Relaxed structures: ZnBr2

In ZnBr2, one Zn atom in 10 was replaced by Ga, Cd or Hg. All runs used one cell of 30 atoms, in which the atoms and the lattice relaxed.

Ga substituting for Zn in ZnBr2 (I-42d), 1 in 10, spin-polarized, relaxed in r2SCAN (VASP):
{"group": "I-4", "cell": {"a": 13.054, "c": 10.768}, "sites": [["Br", "8g", 0.0447, 0.6466, 0.1231], ["Br", "8g", 0.0457, 0.1553, 0.8767], ["Br", "8g", 0.0544, 0.6526, 0.6285], ["Br", "8g", 0.0554, 0.1552, 0.3643], ["Br", "8g", 0.2492, 0.7497, 0.3816], ["Ga", "2b", 0, 0, 0.5], ["Zn", "2c", 0, 0.5, 0.25], ["Zn", "8g", 0.101, 0.3014, 0.9986], ["Zn", "8g", 0.1042, 0.7971, 0.7565]]}

Ga substituting for Zn in ZnBr2 (I-42d), 1 in 10, spin-polarized, relaxed in PBEsol (GPAW):
{"group": "I-4", "cell": {"a": 13.02, "c": 10.627}, "sites": [["Br", "8g", 0.0452, 0.147, 0.6266], ["Br", "8g", 0.0454, 0.6546, 0.8735], ["Br", "8g", 0.0541, 0.1518, 0.121], ["Br", "8g", 0.0557, 0.6564, 0.3853], ["Br", "8g", 0.2491, 0.2504, 0.3675], ["Ga", "2c", 0, 0.5, 0.25], ["Zn", "2b", 0, 0, 0.5], ["Zn", "8g", 0.1007, 0.8011, 0.7516], ["Zn", "8g", 0.1045, 0.2969, 0.9937]]}

Cd substituting for Zn in ZnBr2 (I-42d), 1 in 10, relaxed in r2SCAN (VASP):
{"group": "I-4", "cell": {"a": 13.044, "c": 10.776}, "sites": [["Br", "8g", 0.0447, 0.8536, 0.3727], ["Br", "8g", 0.0459, 0.3449, 0.1266], ["Br", "8g", 0.0542, 0.8471, 0.8787], ["Br", "8g", 0.0551, 0.3433, 0.6131], ["Br", "8g", 0.2491, 0.7502, 0.6317], ["Cd", "2d", 0, 0.5, 0.75], ["Zn", "2b", 0, 0, 0.5], ["Zn", "8g", 0.1011, 0.1985, 0.2483], ["Zn", "8g", 0.1042, 0.7026, 0.0066]]}

Cd substituting for Zn in ZnBr2 (I-42d), 1 in 10, relaxed in PBEsol (GPAW):
{"group": "I-4", "cell": {"a": 13.007, "c": 10.623}, "sites": [["Br", "8g", 0.0454, 0.147, 0.8731], ["Br", "8g", 0.0459, 0.6544, 0.6263], ["Br", "8g", 0.0538, 0.1521, 0.3787], ["Br", "8g", 0.0549, 0.6569, 0.1144], ["Br", "8g", 0.2493, 0.2501, 0.1318], ["Cd", "2c", 0, 0.5, 0.25], ["Zn", "2a", 0, 0, 0], ["Zn", "8g", 0.1008, 0.8011, 0.7483], ["Zn", "8g", 0.1041, 0.2975, 0.5058]]}

Hg substituting for Zn in ZnBr2 (I-42d), 1 in 10, relaxed in r2SCAN (VASP):
{"group": "I-4", "cell": {"a": 13.034, "c": 10.794}, "sites": [["Br", "8g", 0.0445, 0.8536, 0.3726], ["Br", "8g", 0.0459, 0.3448, 0.1266], ["Br", "8g", 0.054, 0.8467, 0.8785], ["Br", "8g", 0.0549, 0.3413, 0.6109], ["Br", "8g", 0.249, 0.7497, 0.6321], ["Hg", "2d", 0, 0.5, 0.75], ["Zn", "2b", 0, 0, 0.5], ["Zn", "8g", 0.1014, 0.1985, 0.2481], ["Zn", "8g", 0.1043, 0.7026, 0.007]]}

Hg substituting for Zn in ZnBr2 (I-42d), 1 in 10, relaxed in PBEsol (GPAW):
{"group": "I-4", "cell": {"a": 12.999, "c": 10.649}, "sites": [["Br", "8g", 0.045, 0.1469, 0.873], ["Br", "8g", 0.0458, 0.6544, 0.6265], ["Br", "8g", 0.0537, 0.1525, 0.379], ["Br", "8g", 0.055, 0.6593, 0.1116], ["Br", "8g", 0.249, 0.2508, 0.1328], ["Hg", "2c", 0, 0.5, 0.25], ["Zn", "2a", 0, 0, 0], ["Zn", "8g", 0.1012, 0.8012, 0.7479], ["Zn", "8g", 0.1045, 0.2972, 0.5067]]}
